Ti8C2N (C2/m)

The starting structure is a calculated one from the Alexandria database (agm005868507).

Structure relaxed by r2SCAN in the program VASP. Also run on that structure: OFR2 (VASP). Relaxed separately: PBEsol (VASP) and the machine-learned potential MACE-MPA-0.

Computing times, on virtual CPUs of a shared Intel Xeon server
Method | k-points | One run
r2SCAN (VASP) | 5×5×7 | not given
PBEsol (VASP) | 5×5×7 | not given
OFR2 (VASP) | 5×5×7 | not given
MACE-MPA-0 | n/a | under 1 s on 1 CPU
PBEsol+DMFT (w2dynamics) | 8×6×6 | 9.5 min on 16 CPUs
One run is the wall time to compute the 11-atom cell from scratch, at fixed geometry with those k-points, plus any analysis of its bands, orbitals and charges, which differs between methods. DMFT's k-points and times are for primitive cells, which can have fewer atoms, and one run covers its bands and all the iterations of its loop.

The formation energy's elemental references include diamond-cubic C. OFR2 is an orbital-free form of r2SCAN, made for metals, which takes the density's Laplacian in place of the kinetic energy density. The density of states is a broadened average over interpolated bands, and can be 20% or more from the value at the Fermi level itself.

The crystal is monoclinic (C2/m). Its primitive cell in fractional coordinates:
a, b, c = 5.93, 5.93, 4.542 Å; α, β, γ = 90.57°, 90.57°, 73.42°
C 0.3876 0.3876 0.7479
C 0.6124 0.6124 0.2521
N 0 0 0
Ti 0.1734 0.1734 0.7387
Ti 0.8266 0.8266 0.2613
Ti 0.391 0.391 0.2494
Ti 0.609 0.609 0.7506
Ti 0.8988 0.3119 0.2399
Ti 0.1012 0.6881 0.7601
Ti 0.6881 0.1012 0.7601
Ti 0.3119 0.8988 0.2399

Property | Method and value
Formation energy (eV/atom) | r2SCAN gives −0.752, PBEsol gives −0.699, MACE-MPA-0 gives −0.677
Volume per atom (Å³) | r2SCAN gives 13.92, PBEsol gives 13.52, MACE-MPA-0 gives 13.69
Bulk modulus (GPa) | MACE-MPA-0 gives 156
Density of states within 0.4 eV of E_F (states/eV per atom) | r2SCAN gives 0.79, PBEsol gives 0.91, OFR2 gives 0.86

It has no band gap in r2SCAN, and the states at the Fermi level are mainly Ti d. Dynamical mean-field theory (PBEsol+DMFT in w2dynamics; U = 4.6 eV and J = 0.57 eV on Ti d; a static U of 6 eV on N p) describes the paramagnet at 600 K. Such results depend on U and J, and some true Mott insulators stay metals. The paramagnet is a Fermi liquid. It has a mass enhancement of 1.2 and no large unscreened d moment.

At 0 K, MACE-MPA-0 finds no imaginary vibration in a supercell of 22 atoms.